Relaxed structures: CoNiSi4

Films of CoNiSi4 were cut with (001), (100) or (110) faces. Each has the bulk's composition, and bare surfaces. Indices refer to the conventional cell of the ordered crystal (C2/m). On the cubic axes of the simpler crystal in which Co and Ni aren't told apart, (001) is of the type {311}, (100) is of the type {111} and (110) is of the type {531}. The in-plane lattice was held at the bulk's, and all atoms relaxed.

CoNiSi4 (C2/m), relaxed in r2SCAN:
{"group": "C2/m", "cell": {"a": 12.507, "b": 3.769, "c": 6.538, "beta": 100.12}, "sites": [["Co", "4i", 0.1243, 0, 0.3728], ["Ni", "4i", 0.1257, 0.5, 0.8755], ["Si", "4i", 0.0623, 0, 0.6828], ["Si", "4i", 0.0627, 0.5, 0.1901], ["Si", "4i", 0.1867, 0, 0.0659], ["Si", "4i", 0.1882, 0.5, 0.5582]]}

The (001) surface of CoNiSi4 (C2/m), 12.9 Å film, relaxed in PBEsol:
24
Lattice="6.5312 -0.0003 0 -1.0876 3.6091 0 0 0 25.0227" pbc="T T F"
Si 2.191 0.66 6.582
Ni 4.382 1.32 6.919
Si 0.069 1.989 7.198
Si 4.381 3.289 8.065
Co 1.1 0.331 8.572
Si 3.272 0.986 8.891
Si 1.089 2.297 9.682
Co 3.274 2.955 10.096
Si 5.432 3.605 10.49
Si 4.356 1.313 11.275
Ni -0.009 1.966 11.736
Si 2.178 2.625 12.069
Si 1.066 0.321 12.954
Ni 3.253 0.98 13.287
Si 5.419 1.633 13.747
Si 3.255 2.949 14.533
Co 5.413 3.6 14.926
Si 2.155 0.649 15.341
Si -0.029 1.96 16.131
Co 2.144 2.614 16.45
Si 4.306 3.266 16.958
Si 3.174 0.956 17.824
Ni 5.393 1.625 18.104
Si 1.052 2.286 18.44

The (001) surface of CoNiSi4 (C2/m), 12.9 Å film, relaxed in r2SCAN:
24
Lattice="6.5311 -0.0002 0 -1.0875 3.6088 0 0 0 25.0227" pbc="T T F"
Si 2.18 0.657 6.583
Ni 4.381 1.32 6.912
Si 0.07 1.989 7.196
Si 4.381 3.288 8.066
Co 1.1 0.331 8.572
Si 3.272 0.986 8.886
Si 1.087 2.296 9.683
Co 3.273 2.955 10.092
Si 5.431 3.605 10.488
Si 4.355 1.312 11.272
Ni -0.01 1.965 11.736
Si 2.178 2.624 12.068
Si 1.066 0.321 12.955
Ni 3.254 0.98 13.286
Si 5.42 1.633 13.75
Si 3.256 2.949 14.534
Co 5.414 3.6 14.93
Si 2.156 0.65 15.339
Si -0.028 1.96 16.137
Co 2.144 2.614 16.451
Si 4.306 3.266 16.957
Si 3.173 0.956 17.826
Ni 5.393 1.625 18.11
Si 1.063 2.289 18.44

The (100) surface of CoNiSi4 (C2/m), 12.3 Å film, relaxed in r2SCAN:
24
Lattice="3.7691 0 0 0 6.538 0 0 0 23.7777" pbc="T T F"
Si 1.885 1.147 6.628
Si 0 4.325 6.604
Co 0 2.195 7.309
Ni 1.885 5.464 7.267
Si 0 0.032 8.002
Si 1.885 3.273 8.061
Si 0 2.217 9.584
Si 1.885 5.431 9.573
Ni 0 0.002 10.333
Co 1.885 3.293 10.379
Si 1.885 1.122 11.107
Si 0 4.351 11.125
Si 1.885 3.216 12.671
Si 0 6.525 12.653
Co 1.885 1.045 13.398
Ni 0 4.337 13.445
Si 0 2.121 14.194
Si 1.885 5.446 14.204
Si 1.885 1.066 15.717
Si 0 4.306 15.775
Co 0 2.143 16.469
Ni 1.885 5.412 16.51
Si 1.885 3.191 17.149
Si 0 0.013 17.174

The (110) surface of CoNiSi4 (C2/m), 10.8 Å film, relaxed in PBEsol:
36
Lattice="6.5351 0.0002 0 -1.0991 6.4381 0 0 0 23.3605" pbc="T T F"
Si 1.096 0.25 6.55
Ni 5.436 0.961 6.78
Si 3.186 1.578 6.976
Si 5.433 3.168 7.396
Co 3.23 3.812 7.617
Si 1.04 4.586 7.69
Si 3.191 6.04 8.22
Co 2.112 0.322 8.637
Si -0.01 1.102 8.734
Si 2.19 2.551 9.166
Ni -0.008 3.311 9.443
Si 4.314 4.049 9.581
Si -0.009 5.488 10.152
Ni 4.326 6.256 10.314
Si 3.228 0.552 10.571
Si 5.42 2.033 11.011
Co 3.275 2.779 11.183
Si 1.113 3.504 11.459
Si 3.224 4.959 11.901
Co 1.062 5.685 12.178
Si -1.083 6.43 12.35
Si 2.208 1.473 12.79
Ni 0.01 2.207 13.046
Si 4.345 2.975 13.209
Si 0.023 4.415 13.78
Ni 4.345 5.153 13.918
Si 2.147 5.912 14.195
Si 5.445 0.923 14.626
Co 3.323 1.703 14.723
Si 1.146 2.423 15.14
Si 3.296 3.877 15.671
Co 1.106 4.652 15.743
Si 5.439 5.296 15.965
Si 2.25 0.447 16.385
Ni 0 1.064 16.581
Si 4.34 1.776 16.81

The (110) surface of CoNiSi4 (C2/m), 10.8 Å film, relaxed in r2SCAN:
36
Lattice="6.538 0.0013 0 -1.0985 6.438 0 0 0 23.3605" pbc="T T F"
Si 1.114 0.259 6.545
Ni 5.441 0.958 6.775
Si 3.185 1.575 6.977
Si 5.438 3.162 7.402
Co 3.233 3.814 7.614
Si 1.036 4.59 7.687
Si 3.191 6.046 8.224
Co 2.115 0.325 8.639
Si -0.007 1.099 8.729
Si 2.195 2.552 9.166
Ni -0.01 3.31 9.441
Si 4.315 4.049 9.579
Si -0.007 5.49 10.152
Ni 4.33 6.257 10.314
Si 3.228 0.553 10.572
Si 5.422 2.034 11.011
Co 3.277 2.781 11.183
Si 1.114 3.505 11.457
Si 3.226 4.959 11.904
Co 1.063 5.684 12.178
Si -1.082 6.43 12.349
Si 2.211 1.474 12.789
Ni 0.01 2.207 13.046
Si 4.347 2.975 13.208
Si 0.026 4.415 13.781
Ni 4.35 5.154 13.919
Si 2.145 5.912 14.194
Si 5.446 0.927 14.631
Co 3.324 1.701 14.721
Si 1.149 2.418 15.136
Si 3.304 3.874 15.673
Co 1.107 4.651 15.747
Si 5.441 5.304 15.958
Si 2.254 0.452 16.384
Ni -0.002 1.068 16.586
Si 4.325 1.768 16.815
